Trigonal Ta2Nb2CN from first principles

Ta2Nb2CN was built from Ta2Mo2CN (P-3m1; itself made from Ta2N by substitution) by replacing Mo by Nb.

We optimised the atoms and lattice with plane-wave r2SCAN, keeping the symmetry. For comparison we relaxed it with the hybrid HSE06.

Computing times, on virtual CPUs of a shared AMD EPYC server
Method | k-points | One run
r2SCAN | 13×13×4 | 40 s on 1 CPU
r2SCAN+SOC | 13×13×4 | 94 s on 1 CPU
HSE06 | 11×11×3 | 40 s on 4 CPUs
One run is the wall time to compute the 6-atom cell from scratch, at fixed geometry with those k-points, plus any analysis of its bands, orbitals and charges, which differs between methods.

The formation energy's elemental references include diamond-cubic C. The plasma energy is the unscreened one, from the bands' slopes on the Fermi surface, which was sampled on a fine grid of its own, and not on the k-mesh. It is not the plasmon's energy, which is shifted by transitions between bands. Among metals that have been measured, Drude fits to optical data mostly come within 10% of such values for simple and noble metals. They are up to about 40% lower for transition metals and their compounds, and lower still for strongly correlated ones. The mean over directions is a root mean square. Spin-orbit coupling can matter with Ta: in tests on metals with 5d elements, it lowered the plasma energy by 5% typically and 17% at most. The resistivity is only the part that phonons cause in a perfect, ordered crystal, by the Boltzmann equation with harmonic phonons and no thermal expansion. In tests, half of 74 compounds measured 1.1 to 2 times r2SCAN's value, or 1.2 to 2.1 times PBEsol's, in part from their defects. A quarter measured more, carbides often several times as much, and a few about a third less than was computed. Spin-orbit coupling is left out, and can matter with Ta: in tests with Ta, W, Re, Ir and Pt, leaving it out put the resistivity 4 to 36% low. The mean over directions is the inverse of the mean conductivity, and is near a polycrystal's value. HSE06 tends to make a metal's bands too wide and its moments too large, so a GGA is often nearer to measurement.

The crystal is trigonal (P-3m1). Its primitive cell in POSCAR format:
Ta2Nb2CN
1.0
3.1166 0 0
-1.5583 2.6991 0
0 0 9.791
C N Nb Ta
1 1 2 2
Direct
0 0 0.5
0 0 0
0.3333 0.6667 0.1244
0.6667 0.3333 0.8756
0.6667 0.3333 0.3725
0.3333 0.6667 0.6275

Method | Formation energy (eV/atom) | Volume per atom (Å³) | Resistivity from phonons at 300 K (mean over directions), in μΩ cm | Drude plasma energy (mean over directions), in eV
r2SCAN | −0.830 | 13.73 | 18.7 | 5.23
HSE06 | −0.860 | 13.58 | n/a | n/a

It has no band gap in r2SCAN, and the states at the Fermi level are mainly Nb d and Ta d. It has none in HSE06 either.

At 0 K, r2SCAN finds no imaginary vibration in a supercell of 300 atoms.